Relaxed structures: Mo4Se3Te5

In Mo4Se3Te5, one Mo atom in 8 (site 3 of 4) was replaced by Ta, W or Bi. All runs used one cell of 24 atoms, in which the atoms and the lattice relaxed.

Mo4Se3Te5 (Pm), relaxed in rVV10:
{"group": "Pm", "cell": {"a": 6.264, "b": 3.468, "c": 13.685, "beta": 91.98}, "sites": [["Mo", "1a", 0.3007, 0, 0.5028], ["Mo", "1a", 0.8272, 0, 0.0023], ["Mo", "1b", 0.211, 0.5, 0.0139], ["Mo", "1b", 0.658, 0.5, 0.4873], ["Se", "1a", 0.1102, 0, 0.1421], ["Se", "1a", 0.4354, 0, 0.91], ["Se", "1b", 0.6084, 0.5, 0.1066], ["Te", "1a", 0.5469, 0, 0.3397], ["Te", "1a", 0.9153, 0, 0.6042], ["Te", "1b", 0.0436, 0.5, 0.3844], ["Te", "1b", 0.4136, 0.5, 0.6512], ["Te", "1b", 0.9297, 0.5, 0.8556]]}

Ta substituting for Mo (site 3 of 4) in Mo4Se3Te5 (Pm), 1 in 8, relaxed in rVV10:
24
Lattice="0 -6.9408 0 -6.3049 -3.4704 0.0454 0.6482 3.4704 -13.6283" pbc="T T T"
Mo -0.515 -1.737 -13.601
Mo -0.515 1.737 -13.601
Mo -4.409 -3.47 -13.408
Mo -4.409 0 -13.409
Se -1.933 -3.47 -12.175
Se -1.935 0 -12.171
Se -5.1 -5.207 -11.655
Se -5.1 -1.734 -11.655
Te -2.393 -5.183 -9.005
Te -2.393 -1.757 -9.005
Te -5.551 -3.47 -8.377
Te -5.595 -6.941 -8.321
Mo -1.759 -3.47 -6.951
Ta -1.738 0 -6.96
Mo -4.014 -5.205 -6.742
Mo -4.014 -1.736 -6.742
Te -0.161 -5.191 -5.36
Te -0.161 -1.75 -5.36
Te -3.4 -6.941 -4.683
Te -3.377 -3.47 -4.717
Te -0.456 -3.47 -1.976
Te -0.45 0 -1.98
Se -3.602 -5.206 -1.198
Se -3.602 -1.735 -1.198

W substituting for Mo (site 3 of 4) in Mo4Se3Te5 (Pm), 1 in 8, relaxed in rVV10:
24
Lattice="0 -6.9389 0 -6.2599 -3.4695 -0.016 0.5116 3.4695 -13.7149" pbc="T T T"
Mo -0.58 -1.733 -13.688
Mo -0.58 1.733 -13.688
Mo -4.442 -3.469 -13.539
Mo -4.443 0 -13.539
Se -2.001 -3.469 -12.265
Se -2.003 0 -12.263
Se -5.138 -5.204 -11.787
Se -5.138 -1.735 -11.787
Te -2.489 -5.202 -9.063
Te -2.489 -1.737 -9.063
Te -5.668 -6.939 -8.454
Te -5.662 -3.469 -8.455
Mo -1.874 -3.469 -7.037
W -1.873 0 -7.036
Mo -4.112 -5.213 -6.827
Mo -4.112 -1.726 -6.827
Te -0.32 -5.201 -5.432
Te -0.32 -1.738 -5.432
Te -3.479 -6.939 -4.785
Te -3.488 -3.469 -4.799
Te -0.373 -3.469 -1.977
Te -0.375 0 -1.976
Se -3.498 -5.204 -1.241
Se -3.498 -1.735 -1.241

Bi substituting for Mo (site 3 of 4) in Mo4Se3Te5 (Pm), 1 in 8, relaxed in rVV10:
24
Lattice="0 -7.098 0 -6.2609 -3.549 0.1297 0.8245 3.549 -14.0184" pbc="T T T"
Mo -0.401 -1.774 -13.983
Mo -0.401 1.774 -13.983
Mo -4.266 -3.549 -13.722
Mo -4.268 0 -13.742
Se -1.779 -3.549 -12.545
Se -1.79 0 -12.525
Se -4.909 -5.333 -11.985
Se -4.909 -1.765 -11.985
Te -2.313 -5.036 -9.287
Te -2.313 -2.062 -9.287
Te -5.289 -3.549 -8.718
Te -5.229 -7.098 -8.39
Bi -1.668 0 -7.11
Mo -1.467 -3.549 -7.042
Mo -3.864 -5.027 -6.931
Mo -3.864 -2.071 -6.931
Te 0.14 -5.282 -5.375
Te 0.14 -1.816 -5.375
Te -3.636 -7.098 -4.751
Te -3.009 -3.549 -4.804
Te -0.587 0 -1.968
Te -0.554 -3.549 -1.948
Se -3.677 -8.872 -1.158
Se -3.677 -5.324 -1.158
